Computed properties of CuFeO2 (C2/m)

This crystal was modelled from CuMnO2 (C2/m) by replacing Mn by Fe.

The geometry is from PBEsol (VASP, 520 eV cutoff) under symmetry constraints. Single-point runs followed with r2SCAN+rVV10 (VASP).

Computing times, on virtual CPUs of a shared Intel Xeon server
Method | k-points | One run
PBEsol (VASP) | 12×8×7 | 3.7 min on 12 CPUs
r2SCAN+rVV10 (VASP) | 12×8×7 | 18 min on 12 CPUs
One run is the wall time to compute the 8-atom cell from scratch, at fixed geometry with those k-points, plus any analysis of its bands, orbitals and charges, which differs between methods.

The density of states is a broadened average over interpolated bands, and can be 20% or more from the value at the Fermi level itself. Bulk CuFeO2 was computed with one antiparallel order, which can lower its symmetry. At its relaxed geometry under PBEsol, the parallel order ends about 130 meV per magnetic atom higher, and no other order was tried.

Method | Band gap (eV) | Formation energy (eV/atom) | Volume per atom (Å³) | Density of states within 0.4 eV of E_F (states/eV per atom)
PBEsol | 0.00 | −0.940 | 10.92 | 0.67
r2SCAN+rVV10 | 0.27 | n/a | n/a | n/a

It has no band gap in PBEsol, and the states at the Fermi level are mainly Fe d.

The measured ordered moment of Fe is 4.17 μB at 4 K (Ye et al., 2006; it includes the orbital moment), while PBEsol gives 3.47 μB.

The machine-learned potential SevenNet-0 relaxes the crystal into a higher symmetry, or very nearly so.

The crystal is monoclinic (C2/m). Its 8-atom cell in fractional coordinates:
a, b, c = 2.91, 5.283, 5.961 Å; α, β, γ = 72.47°, 90°, 90°
O 0.5 0.897 0.8193
O 0.5 0.103 0.1807
O 0 0.397 0.8193
O 0 0.603 0.1807
Fe 0 0 0
Fe 0.5 0.5 0
Cu 0.5 0 0.5
Cu 0 0.5 0.5